Computed properties of TiMoGe (Pnma)

This crystal was built from ZrMoGe (Pnma) by replacing Zr by Ti.

We optimised the atoms and lattice with plane-wave r2SCAN in VASP, keeping the symmetry. We then ran rVV10 (VASP) on the result. For comparison we relaxed it with PBEsol (Quantum ESPRESSO) and the machine-learned potential PET-OMat-S.

Computing times, on virtual CPUs of a shared Intel Xeon server
Method | k-points | One run
r2SCAN (VASP) | 5×9×4 | not given
r2SCAN (GPAW) | 5×9×4 | 4.3 min on 8 CPUs
PBEsol (Quantum ESPRESSO) | 5×9×4 | not given
rVV10 (VASP) | 5×9×4 | not given
mBEEF (VASP) | 5×9×4 | not given
PET-OMat-S | n/a | under 1 s on 1 CPU
One run is the wall time to compute the 12-atom cell from scratch, at fixed geometry with those k-points, plus any analysis of its bands, orbitals and charges, which differs between methods.

The density of states is a broadened average over interpolated bands, and can be 20% or more from the value at the Fermi level itself.

The crystal is orthorhombic (Pnma). Its primitive cell in POSCAR format:
TiMoGe
1.0
6.7922 0 0
0 3.3967 0
0 0 8.222
Ge Ti Mo
4 4 4
Direct
0.7417 0.25 0.3615
0.2583 0.75 0.6385
0.7583 0.75 0.8615
0.2417 0.25 0.1385
0.5545 0.25 0.6681
0.4455 0.75 0.3319
0.9455 0.75 0.1681
0.0545 0.25 0.8319
0.632 0.25 0.0642
0.368 0.75 0.9358
0.868 0.75 0.5642
0.132 0.25 0.4358

Formation energy (eV/atom): r2SCAN gives −0.515, PBEsol gives −0.525, PET-OMat-S gives −0.471
Volume per atom (Å³): r2SCAN gives 15.81, PBEsol gives 15.48, PET-OMat-S gives 15.97
Bulk modulus (GPa): PET-OMat-S gives 171
Density of states within 0.4 eV of E_F (states/eV per atom): r2SCAN gives 0.50, PBEsol gives 0.55, rVV10 gives 0.56

It has no band gap in r2SCAN, and the states at the Fermi level are mainly Ti d and Mo d.

At 0 K, PET-OMat-S finds no imaginary vibration in a supercell of 24 atoms.